Relaxed structures from a DFT study of La on Be's site in BeO (P63mc)

They can include metastable forms and reference structures, such as a clean host or a free molecule. Learned potentials proposed many of the starting structures, and made any amorphous part.

A periodic cell (Be51LaO52, charge +1), relaxed in r2SCAN:
104
Lattice="6.7271 6.991 0 -2.6908 9.3213 0 4.0363 2.3303 8.741" pbc="T T T"
Be 2.753 10.884 0.002
Be 1.32 13.15 0
Be 4.001 13.254 0.002
La 0.014 1.553 0.052
O 1.325 3.862 1.637
O -0.003 6.214 1.637
O 2.696 6.216 1.645
O 5.374 6.24 1.641
O 1.341 8.547 1.636
O 4.062 8.541 1.63
O -1.353 8.577 1.628
O -0.026 10.858 1.638
O 2.71 10.876 1.649
O 5.407 10.866 1.633
O 4.025 13.223 1.648
O 4.023 3.867 1.652
Be 2.684 3.097 2.192
Be 1.343 5.448 2.172
Be 4.023 5.423 2.189
Be 0.005 7.764 2.179
Be 2.683 7.77 2.176
O 6.723 8.545 2.184
Be 1.36 10.09 2.174
Be 4.051 10.097 2.183
Be 2.687 12.43 2.189
Be 5.38 12.444 2.178
Be 4.033 14.772 2.178
Be 5.309 7.734 2.354
Be -1.284 10.055 2.357
Be 6.722 10.177 2.354
O 2.686 3.101 3.849
O 1.348 5.447 3.805
O 4.033 5.42 3.843
O 0 7.759 3.82
O 2.682 7.781 3.813
O 1.353 10.094 3.806
O 4.051 10.091 3.822
O 2.686 12.43 3.842
O 5.382 12.434 3.814
O 4.041 14.771 3.813
O 5.319 7.739 3.939
O 8.126 7.724 3.939
O 6.72 10.168 3.938
Be 2.678 6.233 4.334
Be 2.697 10.854 4.332
Be 4.051 13.218 4.331
Be 1.347 3.92 4.383
Be 4.033 3.876 4.381
Be 5.387 6.195 4.381
Be 1.336 8.545 4.356
Be 4.006 8.548 4.403
Be 6.727 8.548 4.362
Be 0.027 10.857 4.383
Be 5.36 10.902 4.402
Be 6.731 13.204 4.355
Be 5.393 15.502 4.404
O 5.422 6.219 5.994
O 2.666 6.25 5.962
O 4.028 8.541 6.033
O 9.421 8.512 5.995
O 1.33 8.554 6.006
O 6.737 8.555 6.02
O 2.691 10.831 5.962
O 5.357 10.888 6.033
O 8.051 10.909 5.995
O 4.078 13.216 5.96
O 6.742 13.209 6.005
O 5.38 15.507 6.036
O 4.038 3.883 6.116
Be 2.804 12.362 6.439
Be 4.034 5.562 6.454
Be 8.058 7.739 6.54
Be 2.67 7.797 6.542
Be 5.397 7.784 6.539
Be 9.315 10.04 6.466
Be 1.343 10.099 6.529
Be 6.706 10.106 6.538
Be 5.413 12.435 6.542
Be 8.083 12.445 6.528
Be 4.04 14.74 6.537
Be 4.038 10.082 6.551
Be 6.73 14.755 6.551
O 4.032 5.886 8.035
O 9.034 9.878 8.046
O 3.09 12.201 8.022
O 6.683 5.38 8.203
O 8.012 7.667 8.202
O 5.426 7.831 8.196
O 2.631 7.87 8.199
O 4.072 10.025 8.198
O 6.65 10.103 8.194
O 5.504 12.429 8.2
O 8.138 12.422 8.197
O 6.729 14.759 8.208
O 8.055 17.152 8.199
Be 5.431 6.342 8.714
Be 9.301 8.438 8.718
Be 4.05 8.53 8.728
Be 6.731 8.564 8.73
Be 2.781 10.767 8.712
Be 5.365 10.868 8.727
Be 7.937 10.857 8.712
Be 4.19 13.156 8.717
Be 9.383 13.358 8.717

A periodic cell (Be51LaO52, charge -1), relaxed in r2SCAN:
104
Lattice="6.7271 6.991 0 -2.6908 9.3213 0 4.0363 2.3303 8.741" pbc="T T T"
Be 5.245 6.107 0.006
Be -1.245 8.435 0.004
Be 3.998 13.239 -0.001
O 1.338 3.873 1.636
O 4.026 3.866 1.647
O -0.001 6.203 1.644
O 2.688 6.222 1.636
O 1.331 8.544 1.638
O 4.036 8.543 1.643
O 2.716 10.872 1.647
O 5.407 10.871 1.634
O 5.362 6.223 1.659
O -1.339 8.543 1.658
O 0.001 10.864 1.655
O 4.027 13.2 1.664
O 6.727 8.516 2.075
Be 2.687 3.097 2.19
Be 1.343 5.438 2.177
Be 4.018 5.434 2.175
Be 0.006 7.755 2.195
Be 2.676 7.775 2.18
Be 1.361 10.087 2.181
Be 4.058 10.094 2.173
Be 2.689 12.423 2.193
Be 5.381 12.43 2.187
Be 4.03 14.755 2.178
Be 5.335 7.746 2.306
Be -1.308 10.058 2.308
Be 6.732 10.121 2.29
O 2.693 3.1 3.83
O 1.347 5.444 3.806
O 4.028 5.463 3.791
O -0.004 7.751 3.823
O 2.681 7.789 3.806
O 1.354 10.089 3.8
O 4.066 10.087 3.803
O 2.679 12.426 3.827
O 5.38 12.426 3.821
O 4.034 14.758 3.812
O 8.104 7.719 3.897
O 5.335 7.755 3.901
O 6.734 10.143 3.898
Be 2.672 6.245 4.332
Be 2.703 10.844 4.329
Be 1.363 3.899 4.402
Be 4.031 3.929 4.362
Be 5.39 6.211 4.361
Be 4.013 8.546 4.391
Be 6.733 8.546 4.363
Be 1.333 8.553 4.409
Be 0.016 10.842 4.366
Be 5.378 10.888 4.392
Be 4.028 13.198 4.373
Be 6.729 13.2 4.37
Be 5.387 15.498 4.397
O 2.652 6.283 5.947
O 9.349 8.461 5.944
O 2.764 10.783 5.916
O 4.039 4.104 5.953
O 5.443 6.266 5.971
O 1.317 8.499 5.99
O 4.038 8.528 6.022
O 6.736 8.558 6.015
O 5.379 10.872 6.021
O 8.069 10.902 5.996
O 4.056 13.198 5.975
O 6.73 13.191 6.004
O 5.367 15.488 6.025
Be 4.034 5.636 6.419
Be 2.811 2.936 6.546
Be 8.053 7.718 6.529
Be 2.627 7.83 6.532
Be 5.404 7.795 6.538
Be 4.053 10.067 6.538
Be 6.749 10.116 6.536
Be 2.578 12.245 6.54
Be 5.385 12.431 6.536
Be 8.093 12.425 6.51
Be 4.025 14.708 6.52
Be 6.753 14.764 6.533
Be 1.344 10.601 6.732
O 4.042 5.938 8.015
O 8.906 9.84 8.096
O 3.216 12.167 8.096
O 6.686 5.376 8.199
O 8.004 7.644 8.202
O 5.436 7.831 8.199
O 2.623 7.865 8.207
O 4.064 9.996 8.2
O 6.611 10.11 8.197
O 5.542 12.433 8.203
O 8.151 12.419 8.193
O 6.726 14.749 8.21
O 8.043 17.112 8.303
La 4.04 3.828 8.581
Be 5.417 6.33 8.709
Be 4.045 8.515 8.725
Be 6.727 8.569 8.721
Be 5.345 10.872 8.72
Be 7.908 10.855 8.723
Be 4.225 13.157 8.735
Be 6.81 13.211 8.732
Be 9.408 13.347 8.707
Be 5.354 15.47 8.731

A periodic cell (Be51LaO52, charge -1, atomic moments summing to 1.2 μB), relaxed in r2SCAN:
104
Lattice="6.7271 6.991 0 -2.6908 9.3213 0 4.0363 2.3303 8.741" pbc="T T T"
Be 1.386 4.03 0.005
Be 5.249 6.117 0.002
Be 2.767 10.884 0.007
Be 5.354 11.048 0.008
Be 1.309 13.135 0.005
Be 3.99 13.279 0.004
O 1.35 3.895 1.661
O 4.028 3.864 1.656
O 0.004 6.207 1.652
O 2.701 6.227 1.651
O 5.364 6.213 1.66
O -1.34 8.541 1.654
O 1.334 8.546 1.65
O 4.028 8.547 1.654
O 0.007 10.856 1.653
O 2.71 10.876 1.656
O 5.383 10.897 1.664
O 4.024 13.224 1.653
O 6.721 8.557 2.075
Be 2.681 3.092 2.183
Be 1.352 5.448 2.186
Be 4.026 5.428 2.192
Be 0.002 7.762 2.192
Be 2.684 7.774 2.189
Be 1.356 10.093 2.184
Be 4.052 10.098 2.186
Be 2.693 12.428 2.185
Be 5.382 12.446 2.19
Be 4.03 14.774 2.18
Be 5.358 7.763 2.271
Be -1.335 10.086 2.269
Be 6.725 10.13 2.276
O 2.673 3.09 3.819
O 4.029 5.429 3.823
O 1.351 5.451 3.819
O 0.003 7.759 3.838
O 2.682 7.781 3.828
O 1.355 10.092 3.816
O 4.053 10.09 3.83
O 2.707 12.417 3.811
O 5.391 12.439 3.827
O 4.039 14.768 3.819
O 5.332 7.744 3.9
O 8.108 7.729 3.897
O 6.719 10.154 3.902
Be 6.726 8.546 4.346
Be 2.699 10.858 4.345
Be 4.048 13.215 4.34
Be 1.344 3.905 4.371
Be 4.036 3.864 4.359
Be 2.689 6.224 4.354
Be 5.376 6.201 4.379
Be 1.34 8.548 4.373
Be 4.022 8.541 4.397
Be 0.01 10.859 4.375
Be 5.373 10.894 4.394
Be 6.74 13.205 4.378
Be 5.385 15.515 4.398
O 4.055 3.836 5.935
O 5.414 6.226 5.989
O 2.672 6.257 5.968
O 4.034 8.536 6.033
O 9.407 8.505 5.984
O 1.327 8.561 6.014
O 6.737 8.553 6.015
O 2.698 10.824 5.963
O 5.361 10.883 6.03
O 8.037 10.9 5.979
O 4.093 13.208 5.956
O 6.757 13.205 6.02
O 5.37 15.5 6.032
Be 4.031 5.52 6.548
Be 1.336 10.132 6.545
Be 6.711 10.105 6.549
Be 9.329 10.062 6.516
Be 2.791 12.377 6.481
Be 8.06 7.736 6.551
Be 2.67 7.794 6.558
Be 5.4 7.774 6.553
Be 4.034 10.08 6.563
Be 5.419 12.434 6.555
Be 8.13 12.418 6.558
Be 4.001 14.72 6.558
Be 6.727 14.754 6.556
O 3.216 12.125 8.04
O 4.035 6.072 8.1
O 8.884 9.792 8.07
O 6.686 5.378 8.22
O 8.008 7.627 8.208
O 2.595 7.903 8.207
O 5.47 7.862 8.204
O 4.069 9.987 8.209
O 6.611 10.13 8.201
O 5.533 12.444 8.209
O 8.139 12.431 8.221
O 6.727 14.761 8.213
O 8.043 17.162 8.209
La 4.04 3.888 8.502
Be 4.055 8.509 8.731
Be 6.752 8.584 8.73
Be 2.788 10.779 8.734
Be 7.934 10.845 8.734
Be 5.342 10.876 8.731
Be 4.183 13.142 8.735

A periodic cell (Be51LaO52, charge -3), relaxed in r2SCAN:
104
Lattice="6.7271 6.991 0 -2.6908 9.3213 0 4.0363 2.3303 8.741" pbc="T T T"
Be 1.412 4.069 0.059
Be 5.331 11.086 0.064
O 4.029 3.873 1.648
O 0.007 6.222 1.647
O -1.352 8.553 1.64
O 1.338 8.559 1.644
O 0.001 10.854 1.647
O 2.705 10.88 1.634
O 4.027 13.248 1.633
O 1.356 3.933 1.692
O 2.711 6.247 1.659
O 5.364 6.228 1.656
O 4.033 8.558 1.657
O 5.362 10.93 1.698
O 6.723 8.611 2.028
Be 2.675 3.099 2.169
Be 4.033 5.429 2.208
Be 1.358 5.479 2.208
Be -0.004 7.783 2.188
Be 2.691 7.792 2.192
Be 1.354 10.108 2.18
Be 4.04 10.115 2.193
Be 2.7 12.432 2.153
Be 5.379 12.473 2.2
Be 4.024 14.791 2.186
Be 5.372 7.792 2.257
Be -1.349 10.108 2.258
Be 6.719 10.164 2.283
O 2.738 12.409 3.749
O 2.635 3.086 3.767
O 4.031 5.41 3.848
O 1.359 5.481 3.824
O 0.008 7.784 3.805
O 2.689 7.802 3.817
O 1.351 10.107 3.808
O 4.052 10.101 3.827
O 5.391 12.458 3.809
O 4.027 14.778 3.81
O 8.084 7.748 3.871
O 5.34 7.77 3.878
O 6.706 10.175 3.895
Be 4.034 3.783 4.329
Be 4.049 13.23 4.336
Be 1.337 3.932 4.36
Be 2.696 6.243 4.387
Be 5.377 6.222 4.399
Be 1.331 8.559 4.376
Be 4.029 8.559 4.403
Be 6.73 8.568 4.362
Be -0.009 10.866 4.391
Be 2.695 10.87 4.37
Be 5.369 10.921 4.398
Be 6.736 13.235 4.421
Be 5.374 15.528 4.44
O 4.04 3.324 5.765
O 8.033 10.891 5.94
O 4.062 13.176 5.915
O 2.695 6.37 5.962
O 5.401 6.353 5.974
O 1.331 8.569 6
O 4.056 8.563 6.035
O 6.739 8.598 6.013
O 2.741 10.734 5.971
O 5.37 10.9 6.026
O 6.655 13.274 5.972
O 5.425 15.559 5.994
O 6.668 17.763 5.987
Be 2.761 12.402 6.443
Be 2.618 3.083 6.452
Be 8.047 7.696 6.533
Be 1.323 10.118 6.504
Be 6.731 10.15 6.537
Be 5.425 12.489 6.518
Be 6.675 14.75 6.508
Be 2.654 7.834 6.551
Be 5.427 7.823 6.552
Be 4.055 10.088 6.566
Be 6.075 5.108 6.736
Be 4.049 5.665 6.706
Be 8.759 12.121 6.746
O 3.188 12.106 8.045
O 8.908 9.79 8.067
O 8.005 7.631 8.22
O 2.577 7.936 8.208
O 5.503 7.896 8.211
O 4.084 9.983 8.221
O 6.63 10.159 8.205
O 5.516 12.451 8.2
O 6.72 14.768 8.209
O 8.038 17.171 8.194
O 6.661 5.376 8.284
O 4.038 6.155 8.268
O 8.162 12.437 8.274
La 4.048 3.929 8.419
Be 4.063 8.499 8.724
Be 9.289 8.452 8.726
Be 6.781 8.608 8.723
Be 2.781 10.773 8.721
Be 5.346 10.892 8.718
Be 7.962 10.855 8.738
Be 4.161 13.131 8.733
Be 6.801 13.214 8.692
Be 5.333 15.459 8.705
Be 8.005 15.625 8.72

A periodic cell (Be51LaO52, charge -2, atomic moments summing to 0.6 μB), relaxed in r2SCAN:
104
Lattice="6.7271 6.991 0 -2.6908 9.3213 0 4.0363 2.3303 8.741" pbc="T T T"
Be 1.41 4.074 0.045
Be 5.252 6.123 0.007
Be 3.914 8.52 0.012
Be 5.33 11.09 0.06
O 0 6.221 1.648
O -1.356 8.56 1.637
O 1.33 8.556 1.645
O -0.01 10.859 1.633
O 2.697 10.877 1.639
O 4.02 13.243 1.638
O 1.358 3.92 1.684
O 4.023 3.868 1.654
O 2.704 6.24 1.664
O 5.355 6.213 1.672
O 4.025 8.551 1.667
O 5.368 10.923 1.693
O 6.701 8.588 2.026
Be 2.675 3.096 2.184
Be 4.02 5.424 2.217
Be 1.35 5.471 2.207
Be -0.009 7.78 2.185
Be 2.681 7.787 2.195
Be 1.345 10.105 2.174
Be 4.04 10.107 2.186
Be 2.697 12.425 2.161
Be 5.376 12.466 2.2
Be 4.019 14.785 2.182
Be 5.358 7.773 2.267
Be -1.359 10.108 2.253
Be 6.717 10.148 2.279
O 2.654 3.088 3.798
O 1.345 5.471 3.826
O -0.012 7.787 3.816
O 2.675 7.799 3.821
O 1.342 10.106 3.806
O 4.052 10.087 3.821
O 2.736 12.401 3.761
O 5.386 12.447 3.814
O 4.024 14.774 3.818
O 4.017 5.407 3.858
O 5.33 7.744 3.895
O 8.085 7.743 3.878
O 6.708 10.16 3.892
Be 2.699 10.848 4.339
Be 4.047 13.216 4.329
Be 4.053 3.795 4.361
Be 1.332 3.924 4.369
Be 2.672 6.242 4.38
Be 5.351 6.197 4.404
Be 4.022 8.545 4.398
Be 1.321 8.56 4.366
Be 6.718 8.557 4.356
Be -0.01 10.87 4.389
Be 5.37 10.905 4.39
Be 6.728 13.226 4.418
Be 5.367 15.528 4.401
O 4.141 3.457 5.845
O 8.025 10.879 5.948
O 4.066 13.201 5.935
O 5.385 6.25 6.012
O 2.662 6.382 5.959
O 4.048 8.54 6.035
O 9.37 8.471 5.989
O 1.295 8.581 6
O 6.727 8.572 6.013
O 2.743 10.726 5.953
O 5.364 10.89 6.022
O 6.643 13.282 5.973
O 5.324 15.524 6.028
Be 2.826 12.292 6.4
Be 2.645 3.147 6.494
Be 1.314 10.124 6.514
Be 6.725 10.136 6.539
Be 5.442 12.463 6.525
Be 3.962 14.716 6.545
Be 6.696 14.737 6.53
Be 8.047 7.743 6.551
Be 2.63 7.846 6.552
Be 5.408 7.792 6.555
Be 4.063 10.062 6.561
Be 3.955 5.693 6.687
Be 8.71 12.127 6.754
O 3.183 12.125 7.994
O 8.903 9.789 8.105
O 6.671 5.384 8.218
O 4.041 6.169 8.231
O 8.006 7.634 8.218
O 2.574 7.937 8.205
O 5.494 7.896 8.205
O 4.076 10.001 8.214
O 6.627 10.15 8.203
O 5.512 12.446 8.2
O 6.713 14.771 8.208
O 8.037 17.177 8.193
O 8.148 12.44 8.283
La 4.04 3.955 8.418
Be 4.056 8.515 8.727
Be 6.77 8.607 8.733
Be 2.776 10.786 8.713
Be 5.351 10.886 8.723
Be 4.164 13.14 8.708
Be 6.796 13.213 8.708
Be 5.339 15.47 8.737
Be 8.008 15.626 8.728

A periodic cell (Be51LaO52, atomic moments summing to 0.7 μB), relaxed in r2SCAN:
104
Lattice="6.7271 6.991 0 -2.6908 9.3213 0 4.0363 2.3303 8.741" pbc="T T T"
Be 2.756 10.879 0
La 0.009 1.555 0.14
O 1.37 3.907 1.647
O -0.001 6.216 1.639
O 2.703 6.23 1.645
O 5.368 6.233 1.637
O 4.058 8.546 1.641
O -1.347 8.566 1.63
O 1.34 8.551 1.64
O 2.705 10.88 1.65
O 5.365 10.909 1.644
O 4.021 13.232 1.649
O 4.032 3.868 1.651
O -0.017 10.86 1.651
Be 2.688 3.105 2.192
Be 4.025 5.423 2.181
Be 1.352 5.454 2.176
Be 0.005 7.762 2.173
Be 2.686 7.778 2.175
Be 1.36 10.097 2.177
Be 4.049 10.106 2.185
Be 6.726 10.14 2.241
Be 2.69 12.434 2.188
Be 5.374 12.451 2.182
Be 4.031 14.78 2.172
O 6.725 8.459 2.307
Be 5.304 7.713 2.371
Be -1.277 10.035 2.375
O 2.691 3.1 3.85
O 4.029 5.415 3.838
O 1.35 5.457 3.808
O 0.002 7.755 3.821
O 2.673 7.782 3.815
O 1.364 10.094 3.811
O 4.047 10.094 3.828
O 2.687 12.432 3.841
O 5.379 12.447 3.819
O 4.04 14.776 3.813
O 6.721 10.189 3.898
O 5.276 7.72 3.957
O 8.168 7.706 3.96
Be 2.678 6.231 4.336
Be 6.726 8.551 4.273
Be 2.701 10.86 4.341
Be 4.048 13.222 4.337
Be 1.338 3.917 4.366
Be 4.03 3.877 4.39
Be 5.38 6.191 4.389
Be 1.335 8.544 4.356
Be 3.996 8.548 4.41
Be 0.04 10.86 4.393
Be 5.372 10.901 4.383
Be 6.733 13.204 4.356
Be 5.398 15.499 4.412
O 2.663 6.25 5.956
O 5.425 6.216 5.992
O 1.33 8.547 6.003
O 4.021 8.544 6.038
O 6.736 8.557 5.997
O 2.689 10.834 5.966
O 5.359 10.888 6.023
O 8.05 10.909 5.982
O 4.078 13.218 5.959
O 6.741 13.209 6.005
O 5.384 15.502 6.04
O 6.739 17.835 5.999
O 4.038 3.887 6.104
Be 4.035 5.559 6.469
Be 8.054 7.746 6.531
Be 2.67 7.791 6.55
Be 5.403 7.786 6.53
Be 9.319 10.044 6.486
Be 1.342 10.094 6.534
Be 6.707 10.101 6.527
Be 2.796 12.368 6.467
Be 5.411 12.433 6.544
Be 8.085 12.439 6.527
Be 4.038 14.739 6.545
Be 4.038 10.086 6.552
Be 6.731 14.752 6.558
O 4.033 5.9 8.007
O 9.002 9.876 8.033
O 3.117 12.202 8.015
O 6.688 5.385 8.206
O 8.013 7.664 8.198
O 5.431 7.837 8.194
O 2.63 7.864 8.202
O 4.066 10.023 8.199
O 6.636 10.11 8.192
O 5.51 12.433 8.203
O 8.136 12.422 8.195
O 6.73 14.754 8.212
O 8.052 17.116 8.189
Be 5.409 6.34 8.715
Be 4.049 8.533 8.726
Be 9.311 8.457 8.69
Be 6.732 8.567 8.725
Be 2.767 10.79 8.69
Be 7.946 10.845 8.703
Be 5.36 10.87 8.726
Be 4.175 13.15 8.71
Be 9.403 13.349 8.718
Be 5.355 15.484 8.738
Be 8.041 15.579 8.74

A periodic cell (Be51LaO52, charge +2, atomic moments summing to 0.9 μB), relaxed in r2SCAN:
104
Lattice="6.7271 6.991 0 -2.6908 9.3213 0 4.0363 2.3303 8.741" pbc="T T T"
La 0.022 1.532 0.13
O 1.32 3.861 1.64
O 4.023 3.867 1.649
O -0.004 6.216 1.636
O 2.696 6.216 1.646
O 5.377 6.248 1.639
O 1.342 8.548 1.635
O 4.068 8.54 1.632
O -1.354 8.584 1.626
O -0.031 10.859 1.636
O 2.71 10.877 1.643
O 5.408 10.865 1.634
O 4.025 13.225 1.642
Be 2.688 3.103 2.191
Be 4.016 5.416 2.186
Be 1.346 5.46 2.173
Be 0.015 7.757 2.179
Be 2.673 7.768 2.176
Be 1.373 10.089 2.172
Be 4.046 10.103 2.183
Be 2.689 12.431 2.187
Be 5.375 12.455 2.176
Be 4.033 14.767 2.179
O 6.723 8.555 2.261
Be 5.249 7.701 2.363
Be -1.219 10.022 2.366
Be 6.721 10.25 2.365
O 2.69 3.105 3.846
O 1.349 5.445 3.804
O 4.037 5.424 3.837
O -0.004 7.764 3.817
O 2.686 7.782 3.811
O 1.347 10.096 3.802
O 4.049 10.093 3.82
O 2.685 12.431 3.838
O 5.383 12.43 3.811
O 4.04 14.77 3.811
O 5.332 7.744 3.938
O 8.112 7.735 3.938
O 6.723 10.156 3.942
Be 2.68 6.234 4.335
Be 2.694 10.858 4.328
Be 4.05 13.213 4.328
Be 1.364 3.925 4.384
Be 4.038 3.88 4.371
Be 5.391 6.18 4.386
Be 1.336 8.545 4.354
Be 3.997 8.56 4.405
Be 6.725 8.55 4.425
Be 0.038 10.871 4.384
Be 5.346 10.906 4.403
Be 6.731 13.204 4.353
Be 5.387 15.488 4.406
O 2.667 6.245 5.962
O 5.414 6.217 5.995
O 4.027 8.541 6.029
O 9.42 8.514 5.991
O 1.333 8.551 6.001
O 6.734 8.554 6.038
O 2.69 10.834 5.956
O 5.36 10.886 6.029
O 8.053 10.906 5.992
O 4.074 13.215 5.955
O 6.74 13.21 6
O 5.38 15.508 6.031
O 4.039 3.881 6.112
Be 2.792 12.368 6.42
Be 2.603 3.057 6.453
Be 4.029 5.545 6.451
Be 8.062 7.736 6.543
Be 2.669 7.792 6.536
Be 5.387 7.781 6.543
Be 1.346 10.093 6.52
Be 4.037 10.083 6.541
Be 6.707 10.111 6.541
Be 5.412 12.437 6.533
Be 8.08 12.448 6.523
Be 4.039 14.739 6.532
Be 6.734 14.753 6.549
O 4.034 5.833 8.042
O 9.068 9.895 8.037
O 3.06 12.214 8.014
O 6.684 5.385 8.202
O 8.017 7.677 8.2
O 5.417 7.824 8.197
O 2.639 7.857 8.197
O 4.074 10.037 8.195
O 6.665 10.101 8.194
O 5.488 12.427 8.196
O 8.13 12.421 8.197
O 6.728 14.759 8.206
O 8.057 17.148 8.196
Be 5.43 6.338 8.708
Be 9.307 8.433 8.71
Be 4.047 8.534 8.728
Be 6.726 8.558 8.733
Be 2.776 10.758 8.704
Be 5.372 10.868 8.728
Be 7.94 10.868 8.707
Be 4.191 13.166 8.708
Be 6.783 13.216 8.736
Be 9.378 13.349 8.707
Be 5.36 15.486 8.739
Be 8.039 15.575 8.736

A periodic cell (Be51LaO52, charge -5), relaxed in r2SCAN:
104
Lattice="6.7271 6.991 0 -2.6908 9.3213 0 4.0363 2.3303 8.741" pbc="T T T"
Be 0.164 10.801 0.034
Be 5.351 11.054 0.012
Be 5.238 6.108 0.07
Be -1.234 8.444 0.055
Be 3.88 8.526 0.067
O 1.31 3.926 1.628
O 4.015 3.874 1.618
O 0.014 6.22 1.639
O 2.701 6.253 1.642
O 2.717 10.86 1.591
O 4.079 13.249 1.577
O 5.372 6.19 1.74
O -1.339 8.542 1.716
O 1.329 8.571 1.655
O 4.002 8.579 1.736
O 0.016 10.865 1.679
O 5.38 10.908 1.669
Be 2.76 12.418 2.024
Be 2.624 3.096 2.105
Be 4.02 5.45 2.171
Be 1.348 5.471 2.187
Be 0.008 7.781 2.218
Be 2.672 7.804 2.22
O 6.718 8.534 2.152
Be 1.37 10.125 2.214
Be 5.392 12.456 2.184
Be 4.043 14.765 2.215
Be 5.336 7.764 2.324
Be -1.321 10.084 2.333
Be 4.031 10.125 2.252
Be 6.701 10.129 2.3
O 2.862 12.457 3.54
O 2.537 3.122 3.655
O 4.016 5.433 3.791
O 1.347 5.486 3.796
O 0.008 7.788 3.814
O 2.677 7.802 3.826
O 1.335 10.148 3.826
O 4.076 10.097 3.837
O 5.413 12.452 3.79
O 4.049 14.78 3.833
O 5.313 7.746 3.925
O 8.108 7.752 3.925
O 6.685 10.176 3.895
Be 4.04 3.836 3.956
Be 4.063 13.214 4.318
Be 1.305 3.935 4.371
Be 2.672 6.244 4.383
Be 5.384 6.207 4.406
Be 1.335 8.592 4.438
Be 4.005 8.595 4.418
Be 6.721 8.563 4.364
Be -0.004 10.926 4.44
Be 5.333 10.904 4.407
Be 6.732 13.236 4.423
Be 2.43 11.159 4.547
Be 5.395 15.536 4.475
O 1.488 12.458 5.214
O 2.712 6.292 5.943
O 7.963 10.905 5.916
O 4.041 13.13 5.899
O 5.413 6.3 5.969
O 1.335 8.449 5.978
O 4.051 8.533 6.042
O 9.347 8.529 6.016
O 6.723 8.584 6.017
O 2.75 10.725 6.043
O 5.351 10.878 6.032
O 6.605 13.268 5.959
O 5.447 15.584 6.017
Be 3.139 3.202 6.367
Be 8.089 7.739 6.534
Be 2.634 7.793 6.516
Be 5.414 7.787 6.532
Be 6.738 10.152 6.529
Be 2.495 12.506 6.456
Be 5.39 12.469 6.501
Be 6.718 14.758 6.473
Be 4.054 5.453 6.623
Be 4.027 10.074 6.567
Be 6.069 5.023 6.707
Be 8.784 11.978 6.696
Be 1.337 10.793 6.819
O 4.035 6.086 8.143
O 8.007 7.623 8.217
O 2.605 7.9 8.196
O 5.489 7.873 8.206
O 4.072 9.972 8.235
O 6.594 10.165 8.204
O 8.19 12.401 8.247
O 5.539 12.458 8.187
O 6.735 14.758 8.205
O 6.656 5.359 8.259
O 3.239 12.111 8.271
O 8.037 17.173 8.319
O 8.849 9.787 8.4
La 4.025 3.887 8.567
Be 6.834 13.195 8.65
Be 5.333 15.45 8.65
Be 5.419 6.376 8.737
Be 4.062 8.502 8.709
Be 6.787 8.622 8.698
Be 5.317 10.908 8.706
Be 8.038 15.621 8.672

A periodic cell (Be51LaO52, charge -4, atomic moments summing to 0.6 μB), relaxed in r2SCAN:
104
Lattice="6.7271 6.991 0 -2.6908 9.3213 0 4.0363 2.3303 8.741" pbc="T T T"
Be 1.395 4.064 0.016
Be 5.255 6.118 0.001
Be -1.256 8.445 0.002
Be 3.903 8.521 0.029
Be 0.137 10.795 0.006
Be 5.344 11.071 0.036
O 1.328 3.933 1.647
O 4.023 3.873 1.623
O 0.01 6.222 1.643
O 2.703 6.253 1.645
O 1.333 8.565 1.647
O 2.71 10.868 1.612
O 4.05 13.245 1.616
O 5.374 6.213 1.685
O -1.345 8.544 1.681
O 4.025 8.565 1.701
O 0.006 10.85 1.656
O 5.372 10.918 1.688
Be 2.642 3.091 2.116
Be 2.726 12.423 2.091
Be 4.028 5.444 2.172
Be 1.353 5.471 2.194
Be 0.001 7.78 2.202
Be 2.68 7.798 2.202
O 6.725 8.549 2.174
Be 1.358 10.116 2.191
Be 4.038 10.12 2.211
Be 5.388 12.465 2.197
Be 4.034 14.781 2.202
Be 5.349 7.762 2.312
Be -1.319 10.084 2.321
Be 6.716 10.143 2.3
O 2.797 12.417 3.647
O 2.573 3.096 3.677
O 4.021 5.439 3.791
O 1.354 5.481 3.809
O 0.016 7.785 3.819
O 2.674 7.809 3.825
O 1.357 10.129 3.816
O 4.043 10.112 3.841
O 5.402 12.461 3.806
O 4.034 14.781 3.823
O 8.121 7.743 3.922
O 5.31 7.759 3.918
O 6.693 10.188 3.91
Be 4.033 3.813 4.084
Be 4.047 13.223 4.336
Be 1.336 3.929 4.365
Be 2.683 6.242 4.382
Be 5.372 6.21 4.406
Be 1.33 8.583 4.396
Be 4.01 8.571 4.421
Be 6.734 8.563 4.354
Be 0.022 10.927 4.431
Be 2.672 10.934 4.406
Be 5.359 10.924 4.41
Be 6.738 13.233 4.425
Be 5.385 15.531 4.465
O 4.055 3.298 5.431
O 2.684 6.345 5.947
O 8.045 10.87 5.938
O 4.045 13.154 5.91
O 5.401 6.322 5.971
O 9.376 8.48 6.026
O 1.336 8.578 6.015
O 4.049 8.562 6.043
O 6.734 8.589 6.017
O 2.733 10.753 5.996
O 5.37 10.894 6.03
O 6.637 13.277 5.972
O 5.437 15.57 6.014
Be 2.86 3.207 6.44
Be 8.07 7.724 6.534
Be 2.658 7.813 6.545
Be 5.417 7.801 6.54
Be 6.752 10.148 6.533
Be 2.55 12.544 6.451
Be 5.396 12.484 6.511
Be 6.685 14.755 6.509
Be 4.037 10.107 6.569
Be 1.334 10.179 6.553
Be 6.07 5.065 6.731
Be 4.053 5.492 6.668
Be 8.77 12.07 6.736
O 4.036 6.128 8.191
O 8.004 7.633 8.218
O 2.591 7.921 8.207
O 5.496 7.893 8.205
O 8.892 9.802 8.227
O 4.074 9.983 8.224
O 6.609 10.166 8.203
O 3.194 12.116 8.17
O 5.525 12.457 8.191
O 6.729 14.762 8.209
O 8.04 17.149 8.239
O 6.663 5.372 8.274
O 8.169 12.425 8.266
La 4.038 3.92 8.57
Be 4.064 8.506 8.714
Be 6.784 8.621 8.707
Be 5.326 10.905 8.708
Be 6.815 13.204 8.674
Be 5.332 15.459 8.676
Be 8.022 15.616 8.718
